Relaxed structures: ZrN

Biaxial strain was applied to ZrN in the (110) plane. Positive strain is tensile. The atoms and the rest of the lattice relaxed, so that the only stress is the imposed one.

ZrN (Fm-3m), +1.5% biaxial strain in the (110) plane, relaxed in PBEsol:
{"group": "Immm", "cell": {"a": 3.186, "b": 3.267, "c": 4.62}, "sites": [["N", "2a", 0, 0, 0], ["Zr", "2c", 0, 0, 0.5]]}

ZrN (Fm-3m), +3% biaxial strain in the (110) plane, relaxed in PBEsol:
{"group": "Immm", "cell": {"a": 3.153, "b": 3.315, "c": 4.689}, "sites": [["N", "2a", 0, 0, 0], ["Zr", "2c", 0, 0, 0.5]]}

ZrN (Fm-3m), +4.5% biaxial strain in the (110) plane, relaxed in PBEsol:
{"group": "Immm", "cell": {"a": 3.127, "b": 3.364, "c": 4.757}, "sites": [["N", "2a", 0, 0, 0], ["Zr", "2c", 0, 0, 0.5]]}

ZrN (Fm-3m), +4.5% biaxial strain in the (110) plane, other dimensions held, relaxed in PBEsol:
{"group": "Immm", "cell": {"a": 3.219, "b": 3.364, "c": 4.757}, "sites": [["N", "2a", 0, 0, 0], ["Zr", "2c", 0, 0, 0.5]]}
